Relaxed structures: Mg4ZnSe5

Films of Mg4ZnSe5 with (11-20) faces were cut to different thicknesses. Each has the bulk's composition, and bare surfaces. Indices refer to the conventional cell of the ordered crystal (R3m). On the cubic axes of the simpler crystal in which Mg and Zn aren't told apart, (11-20) is of the type {110}. The in-plane lattice was held at the bulk's, and all atoms relaxed.

Mg4ZnSe5 (R3m), relaxed in HSE06 (VASP):
{"group": "R3m", "cell": {"a": 4.166, "c": 51.134}, "sites": [["Mg", "3a", 0, 0, 0], ["Mg", "3a", 0, 0, 0.1983], ["Mg", "3a", 0, 0, 0.401], ["Mg", "3a", 0, 0, 0.5991], ["Se", "3a", 0, 0, 0.1479], ["Se", "3a", 0, 0, 0.3507], ["Se", "3a", 0, 0, 0.5488], ["Se", "3a", 0, 0, 0.7512], ["Se", "3a", 0, 0, 0.9498], ["Zn", "3a", 0, 0, 0.7995]]}

The (11-20) surface of Mg4ZnSe5 (R3m), 4.1 Å film, relaxed in HSE06 (VASP):
20
Lattice="17.2136 -0.0049 0 -1.006 7.1444 0 0 0 15.0747" pbc="T T F"
Se 1.994 3.776 6.225
Se 11.965 5.444 6.342
Se 16.126 0.953 6.362
Se 5.541 0.452 6.531
Se 8.964 2.919 6.502
Mg 13.866 0.439 7.245
Mg -0.197 3.128 7.189
Zn 9.809 5.043 7.242
Mg 6.677 2.529 7.372
Mg 3.435 2.111 7.494
Mg 2.932 5.683 7.581
Mg 6.174 6.101 7.703
Zn 10.312 1.471 7.833
Mg 13.363 4.011 7.83
Mg -0.7 6.701 7.886
Se 5.038 4.025 8.544
Se 8.461 6.491 8.573
Se 12.468 1.872 8.733
Se 15.623 4.525 8.713
Se 2.497 0.204 8.85

The (11-20) surface of Mg4ZnSe5 (R3m), 4.1 Å film, relaxed in PBEsol (VASP):
20
Lattice="17.1808 -0.0001 0 -1.002 7.1165 0 0 0 15.0747" pbc="T T F"
Se 1.972 3.793 6.217
Se 16.08 0.954 6.331
Se 11.93 5.413 6.311
Se 5.526 0.465 6.512
Se 8.966 2.91 6.512
Mg -0.191 3.097 7.235
Zn 9.803 5.026 7.245
Mg 13.837 0.42 7.27
Mg 6.684 2.512 7.421
Mg 3.429 2.123 7.474
Mg 2.928 5.681 7.6
Mg 6.183 6.07 7.654
Zn 10.304 1.468 7.829
Mg 13.336 3.978 7.804
Mg -0.692 6.655 7.84
Se 5.025 4.024 8.562
Se 8.465 6.469 8.563
Se 15.579 4.512 8.744
Se 12.431 1.855 8.763
Se 2.473 0.234 8.858

The (11-20) surface of Mg4ZnSe5 (R3m), 4.1 Å film, relaxed in r2SCAN (VASP):
20
Lattice="17.1836 -0.0043 0 -1.004 7.1303 0 0 0 15.0747" pbc="T T F"
Se 1.98 3.793 6.225
Se 11.939 5.423 6.337
Se 16.089 0.958 6.358
Se 5.533 0.454 6.531
Se 8.96 2.903 6.52
Mg 13.836 0.432 7.242
Mg -0.201 3.127 7.193
Zn 9.804 5.02 7.245
Mg 6.676 2.511 7.397
Mg 3.428 2.124 7.484
Mg 2.926 5.689 7.591
Mg 6.174 6.077 7.677
Zn 10.306 1.454 7.83
Mg 13.334 3.997 7.833
Mg -0.703 6.692 7.882
Se 5.031 4.019 8.544
Se 8.458 6.468 8.555
Se 12.441 1.858 8.738
Se 15.587 4.523 8.717
Se 2.482 0.228 8.849

The (11-20) surface of Mg4ZnSe5 (R3m), 6.2 Å film, relaxed in HSE06 (VASP):
30
Lattice="17.2136 -0.0049 0 -1.006 7.1444 0 0 0 17.1493" pbc="T T F"
Se 16.157 1.061 6.356
Se 2.023 3.959 6.355
Se 12.079 5.326 6.36
Se 5.104 6.842 6.362
Se 9.201 2.563 6.453
Mg 13.758 0.545 6.803
Mg 6.782 2.046 6.83
Mg -0.367 3.417 6.801
Mg 2.71 6.31 6.807
Zn 9.833 4.816 6.975
Mg 17.07 0.122 8.575
Se 2.434 0.471 8.575
Zn 10.024 1.581 8.575
Se 12.512 1.857 8.575
Mg 2.922 3.013 8.575
Se 5.495 3.36 8.575
Mg 13.011 4.388 8.575
Se 15.581 4.724 8.575
Mg 6.017 5.889 8.575
Se 8.603 6.211 8.575
Zn 9.833 4.816 10.174
Mg 13.758 0.545 10.346
Mg 6.782 2.046 10.319
Mg -0.367 3.417 10.348
Mg 2.71 6.31 10.342
Se 9.201 2.563 10.696
Se 16.157 1.061 10.793
Se 2.023 3.959 10.794
Se 12.079 5.326 10.789
Se 5.104 6.842 10.787

The (11-20) surface of Mg4ZnSe5 (R3m), 6.2 Å film, relaxed in PBEsol (VASP):
30
Lattice="17.1808 -0.0001 0 -1.002 7.1165 0 0 0 17.1493" pbc="T T F"
Se 16.127 1.049 6.337
Se 2.028 3.937 6.337
Se 12.042 5.293 6.345
Se 5.115 6.809 6.344
Se 9.214 2.557 6.462
Mg 13.724 0.542 6.815
Mg 6.786 2.041 6.847
Mg -0.367 3.403 6.812
Mg 2.715 6.29 6.819
Zn 9.829 4.791 7.027
Mg 17.018 0.14 8.575
Se 2.416 0.479 8.575
Zn 9.995 1.584 8.575
Se 12.461 1.854 8.575
Mg 2.903 3.019 8.575
Se 5.477 3.358 8.575
Mg 12.96 4.383 8.575
Se 15.531 4.717 8.575
Mg 6.006 5.883 8.575
Se 8.595 6.205 8.575
Zn 9.829 4.791 10.123
Mg 13.724 0.542 10.335
Mg 6.786 2.041 10.302
Mg -0.367 3.403 10.337
Mg 2.715 6.29 10.33
Se 9.214 2.557 10.688
Se 16.127 1.049 10.812
Se 2.028 3.937 10.812
Se 12.042 5.293 10.805
Se 5.115 6.809 10.806

The (11-20) surface of Mg4ZnSe5 (R3m), 6.2 Å film, relaxed in r2SCAN (VASP):
30
Lattice="17.1836 -0.0043 0 -1.004 7.1303 0 0 0 17.1493" pbc="T T F"
Se 16.123 1.053 6.356
Se 2.021 3.947 6.355
Se 12.052 5.312 6.362
Se 5.1 6.831 6.362
Se 9.195 2.569 6.462
Mg 13.723 0.546 6.798
Mg 6.775 2.047 6.828
Mg -0.369 3.407 6.796
Mg 2.705 6.298 6.802
Zn 9.826 4.808 7.002
Mg 17.035 0.116 8.575
Se 2.428 0.466 8.575
Zn 10.006 1.587 8.575
Se 12.481 1.851 8.575
Mg 2.92 3.003 8.575
Se 5.489 3.356 8.575
Mg 12.985 4.375 8.575
Se 15.552 4.708 8.575
Mg 6.012 5.88 8.575
Se 8.593 6.21 8.575
Zn 9.826 4.808 10.147
Mg 6.775 2.047 10.321
Mg 2.705 6.298 10.347
Mg 13.723 0.546 10.351
Mg -0.369 3.407 10.354
Se 9.195 2.569 10.687
Se 16.123 1.053 10.793
Se 2.021 3.947 10.794
Se 12.052 5.312 10.788
Se 5.1 6.831 10.787

The (11-20) surface of Mg4ZnSe5 (R3m), 8.3 Å film, relaxed in HSE06 (VASP):
40
Lattice="17.2136 -0.0049 0 -1.006 7.1444 0 0 0 19.224" pbc="T T F"
Se 16.148 1.064 6.306
Se 2.034 3.955 6.308
Se 12.058 5.33 6.307
Se 5.106 6.845 6.296
Se 9.212 2.57 6.472
Mg 13.791 0.498 6.909
Mg -0.318 3.373 6.899
Mg 2.756 6.266 6.904
Mg 6.834 1.982 6.983
Zn 9.864 4.801 7.082
Mg 17.12 0.069 8.426
Mg 2.98 2.959 8.437
Mg 13.057 4.333 8.418
Mg 6.068 5.825 8.405
Zn 10.087 1.526 8.494
Se 2.459 0.443 8.622
Se 15.608 4.696 8.623
Se 8.621 6.187 8.639
Se 12.547 1.827 8.654
Se 5.529 3.326 8.668
Se 16.111 1.123 10.601
Se 9.124 2.615 10.585
Se 1.956 4.015 10.602
Se 12.044 5.399 10.57
Se 5.026 6.898 10.556
Zn 9.584 5.098 10.73
Mg 13.56 0.761 10.806
Mg 6.571 2.253 10.819
Mg 16.617 3.641 10.798
Mg 2.477 6.531 10.786
Zn 10.367 1.228 12.142
Mg 6.331 5.554 12.241
Mg 3.259 2.693 12.32
Mg 13.288 4.07 12.315
Mg -0.821 6.945 12.325
Se 8.709 6.142 12.752
Se 2.537 0.383 12.916
Se 12.561 1.758 12.917
Se 5.609 3.273 12.928
Se 15.645 4.636 12.918

The (11-20) surface of Mg4ZnSe5 (R3m), 8.3 Å film, relaxed in PBEsol (VASP):
40
Lattice="17.1808 -0.0001 0 -1.002 7.1165 0 0 0 19.224" pbc="T T F"
Se 16.112 1.056 6.285
Se 2.039 3.935 6.287
Se 12.016 5.303 6.285
Se 5.113 6.819 6.27
Se 9.222 2.572 6.498
Mg 13.76 0.489 6.942
Mg -0.309 3.351 6.929
Mg 2.769 6.239 6.935
Mg 6.844 1.965 7.039
Zn 9.862 4.786 7.136
Mg 17.073 0.076 8.416
Mg 2.97 2.955 8.431
Mg 13.015 4.319 8.402
Mg 6.069 5.805 8.383
Zn 10.064 1.535 8.512
Se 2.441 0.446 8.636
Se 15.561 4.682 8.637
Se 8.618 6.184 8.649
Se 12.501 1.822 8.677
Se 5.514 3.321 8.7
Se 12 5.38 10.547
Se 5.013 6.879 10.524
Se 16.062 1.124 10.587
Se 9.119 2.626 10.575
Se 1.94 4.004 10.588
Zn 9.563 5.093 10.711
Mg 13.516 0.76 10.822
Mg 6.57 2.247 10.841
Mg 16.572 3.634 10.808
Mg 2.469 6.513 10.793
Zn 10.363 1.227 12.088
Mg 6.343 5.523 12.185
Mg 3.27 2.68 12.289
Mg 13.259 4.048 12.282
Mg -0.81 6.909 12.295
Se 8.721 6.131 12.726
Se 2.54 0.376 12.936
Se 12.517 1.745 12.939
Se 15.611 4.614 12.939
Se 5.614 3.261 12.954

The (11-20) surface of Mg4ZnSe5 (R3m), 8.3 Å film, relaxed in r2SCAN (VASP):
40
Lattice="17.1836 -0.0043 0 -1.004 7.1303 0 0 0 19.224" pbc="T T F"
Se 16.114 1.062 6.308
Se 2.031 3.951 6.309
Se 12.027 5.312 6.311
Se 5.103 6.835 6.295
Se 9.213 2.557 6.489
Mg 13.754 0.498 6.9
Mg -0.323 3.372 6.887
Mg 2.75 6.264 6.891
Mg 6.828 1.984 6.979
Zn 9.855 4.774 7.107
Mg 17.088 0.073 8.43
Mg 2.974 2.96 8.442
Mg 13.031 4.321 8.422
Mg 6.06 5.818 8.407
Zn 10.068 1.519 8.513
Se 2.455 0.446 8.618
Se 15.579 4.687 8.619
Se 8.613 6.172 8.636
Se 12.519 1.818 8.654
Se 5.523 3.322 8.665
Se 16.081 1.122 10.605
Se 9.115 2.607 10.588
Se 1.953 4.011 10.606
Se 12.017 5.383 10.57
Se 5.021 6.887 10.559
Zn 9.566 5.084 10.711
Mg 13.533 0.756 10.802
Mg 6.562 2.253 10.817
Mg 16.586 3.638 10.794
Mg 2.472 6.525 10.782
Zn 10.357 1.208 12.117
Mg 6.326 5.549 12.245
Mg 3.252 2.699 12.333
Mg 13.252 4.063 12.324
Mg -0.825 6.937 12.337
Se 8.711 6.122 12.735
Se 2.533 0.386 12.915
Se 12.529 1.747 12.913
Se 5.605 3.269 12.929
Se 15.612 4.627 12.916
